Relaxed structures: WCr3O12

Biaxial strain was applied to WCr3O12 in the (001) plane. Positive strain is tensile. Indices refer to the conventional cell of the ordered crystal (Pm). The atoms and the rest of the lattice relaxed, so that the only stress is the imposed one.

WCr3O12 (Pm), +1.2% biaxial strain in the (001) plane, relaxed in rev-vdW-DF2 (VASP):
{"group": "Pm", "cell": {"a": 4.092, "b": 3.564, "c": 13.26, "beta": 90.27}, "sites": [["Cr", "1a", 0.6149, 0, 0.5901], ["Cr", "1a", 0.8936, 0, 0.1061], ["Cr", "1b", 0.3822, 0.5, 0.406], ["O", "1a", 0.0007, 0, 0.9436], ["O", "1a", 0.002, 0, 0.5829], ["O", "1a", 0.4829, 0, 0.4392], ["O", "1a", 0.5057, 0, 0.0943], ["O", "1a", 0.5322, 0, 0.7065], ["O", "1a", 0.9643, 0, 0.223], ["O", "1b", 0.0331, 0.5, 0.7707], ["O", "1b", 0.4675, 0.5, 0.2892], ["O", "1b", 0.5135, 0.5, 0.5556], ["O", "1b", 0.5253, 0.5, 0.9107], ["O", "1b", 0.9949, 0.5, 0.4121], ["O", "1b", 0.9954, 0.5, 0.0709], ["W", "1b", 0.0918, 0.5, 0.8992]]}

WCr3O12 (Pm), +2.4% biaxial strain in the (001) plane, relaxed in rev-vdW-DF2 (VASP):
{"group": "Pm", "cell": {"a": 4.14, "b": 3.606, "c": 13.054, "beta": 90.3}, "sites": [["Cr", "1a", 0.6176, 0, 0.5896], ["Cr", "1a", 0.8894, 0, 0.105], ["Cr", "1b", 0.3804, 0.5, 0.4066], ["O", "1a", 0.0052, 0, 0.9435], ["O", "1a", 0.4777, 0, 0.4395], ["O", "1a", 0.5063, 0, 0.0948], ["O", "1a", 0.5302, 0, 0.7074], ["O", "1a", 0.9657, 0, 0.2234], ["O", "1a", 0.9998, 0, 0.5838], ["O", "1b", 0.0318, 0.5, 0.77], ["O", "1b", 0.4704, 0.5, 0.2884], ["O", "1b", 0.5193, 0.5, 0.5554], ["O", "1b", 0.5235, 0.5, 0.9109], ["O", "1b", 0.9887, 0.5, 0.0704], ["O", "1b", 0.9979, 0.5, 0.4112], ["W", "1b", 0.0961, 0.5, 0.9003]]}

WCr3O12 (Pm), +3.6% biaxial strain in the (001) plane, relaxed in rev-vdW-DF2 (VASP):
{"group": "Pm", "cell": {"a": 4.189, "b": 3.649, "c": 12.873, "beta": 90.34}, "sites": [["Cr", "1a", 0.6195, 0, 0.5891], ["Cr", "1a", 0.886, 0, 0.1039], ["Cr", "1b", 0.3787, 0.5, 0.4073], ["O", "1a", 0.0105, 0, 0.9434], ["O", "1a", 0.4726, 0, 0.4398], ["O", "1a", 0.5076, 0, 0.0952], ["O", "1a", 0.5278, 0, 0.7082], ["O", "1a", 0.9677, 0, 0.2236], ["O", "1a", 0.997, 0, 0.5847], ["O", "1b", 0.0008, 0.5, 0.4105], ["O", "1b", 0.0301, 0.5, 0.7693], ["O", "1b", 0.4731, 0.5, 0.2879], ["O", "1b", 0.5215, 0.5, 0.9108], ["O", "1b", 0.5244, 0.5, 0.5553], ["O", "1b", 0.9824, 0.5, 0.0698], ["W", "1b", 0.1002, 0.5, 0.9012]]}

WCr3O12 (Pm), +3.6% biaxial strain in the (001) plane, other dimensions held, relaxed in rev-vdW-DF2 (VASP):
{"group": "Pm", "cell": {"a": 4.189, "b": 3.649, "c": 13.493, "beta": 90.24}, "sites": [["Cr", "1a", 0.619, 0, 0.5864], ["Cr", "1a", 0.8866, 0, 0.0995], ["Cr", "1b", 0.382, 0.5, 0.4113], ["O", "1a", 0.0078, 0, 0.9449], ["O", "1a", 0.4751, 0, 0.4431], ["O", "1a", 0.508, 0, 0.0915], ["O", "1a", 0.5253, 0, 0.6999], ["O", "1a", 0.9686, 0, 0.2136], ["O", "1a", 0.9968, 0, 0.5827], ["O", "1b", 0.004, 0.5, 0.4142], ["O", "1b", 0.0279, 0.5, 0.7782], ["O", "1b", 0.4775, 0.5, 0.2975], ["O", "1b", 0.518, 0.5, 0.9133], ["O", "1b", 0.525, 0.5, 0.5535], ["O", "1b", 0.982, 0.5, 0.0663], ["W", "1b", 0.0963, 0.5, 0.904]]}
